Trigonal Sr2MnZnO2SeS from first principles

This crystal was built from Sr2MnZnO2S2 (P3m1) by making a 1 + 1 superlattice of S and Se (0001) planes.

Method
r2SCAN: meta-GGA DFT (VASP), gave the structure
HSE06: hybrid DFT (VASP), at the r2SCAN geometry
PBEsol: plane-wave DFT (VASP), relaxed for itself

Computing times, on virtual CPUs of a shared Intel Xeon server
Method | k-points | One run
r2SCAN (VASP) | 7×7×2 | not given
PBEsol (VASP) | 7×7×2 | not given
rSCAN (GPAW) | 7×7×2 | 4.1 min on 8 CPUs
HSE06 (VASP) | 4×4×1 | not given
N12-SX (VASP) | 4×4×1 | not given
PBEsol+DMFT (w2dynamics) | 10×10×4 | not given
One run is the wall time to compute the 8-atom cell from scratch, at fixed geometry with those k-points, plus any analysis of its bands, orbitals and charges, which differs between methods. DMFT's k-points and times are for primitive cells, which can have fewer atoms, and one run covers its bands and all the iterations of its loop.

The formation energy's elemental references include antiferromagnetic fcc Mn and the S8 molecule. Optical values are for the mean permittivity over polarisations, from direct transitions, broadened by 0.1 eV or more, and lack excitons, local fields and phonons. They have a k-mesh of their own (10×10×4), which can leave them a few per cent off. For HSE06 they come from the transitions of r2SCAN, all moved by the difference between the direct gaps, which can jump by a few tenths of an eV where that gap changes its k-point or its bands. The onset of absorption is not the band gap. In tests on known crystals, it was typically 23% too low in PBEsol and 8% too low in r2SCAN, but 9% too high with the hybrid HSE06. Where d or f shells are partly filled, semilocal DFT can put their empty levels several eV too low, or make an insulator a metal, and the spectrum is then far off. In tests on transparent crystals, the index at 589 nm was typically 11% too high in PBEsol and 6% too high in r2SCAN, and 3 or 4% off with the hybrid HSE06. The spins were started parallel, and another order may lie lower. A review of the runs doubts the onset of strong absorption (10 per μm) from PBEsol (VASP), HSE06 (VASP) and N12-SX (VASP), as the result may have an error that comes from the set-up or the analysis.

Structure
The crystal is trigonal, P3m1 (No. 156), with a = 4.012 Å, c = 11.732 Å. Its sites are O 1c (2/3, 1/3, 0.0604), 1c (2/3, 1/3, 0.5672); Se 1a (0, 0, 0.3026); S 1b (1/3, 2/3, 0.8061); Mn 1c (2/3, 1/3, 0.7317); Zn 1c (2/3, 1/3, 0.2213); Sr 1a (0, 0, 0.9971), 1b (1/3, 2/3, 0.5032). Sr has 3 O at 2.43 Å; Mn has 1 O at 1.93 and 3 S at 2.48 Å; Zn has 1 O at 1.89 and 3 Se at 2.51 Å.

Properties
Property | r2SCAN | HSE06 | PBEsol
Band gap (eV) | 1.81 | 2.72 | 0.66
Formation energy (eV/atom) | −2.094 | n/a | −1.785
Spin moment per atom (μB) | 0.62 | 0.62 | 0.62
Volume per atom (Å³) | 20.44 | n/a | 19.83
Onset of strong absorption (10 per μm), in eV | 3.91 | 4.42 | 3.21
Reflectance at 589 nm (%) | 15.7 | 13.4 | 19.6

In r2SCAN the valence edge is mainly Mn d and S p. Dynamical mean-field theory (PBEsol+DMFT in w2dynamics; U = 6.8 eV and J = 0.76 eV on Mn d; a static U of 8 eV on O p and 3 eV on S p and 3 eV on Se p) describes the paramagnet at 600 K. Such results depend on U and J, and a gap is typically 0.6 eV off. The paramagnet is an insulator, whose gap is set by a wide band with few states. It has a gap of about 2.6 eV and unscreened d moments of up to 4.8 μB.

Stability
At 0 K, the machine-learned potential PET-OMat-S finds no imaginary vibration in a supercell of 32 atoms.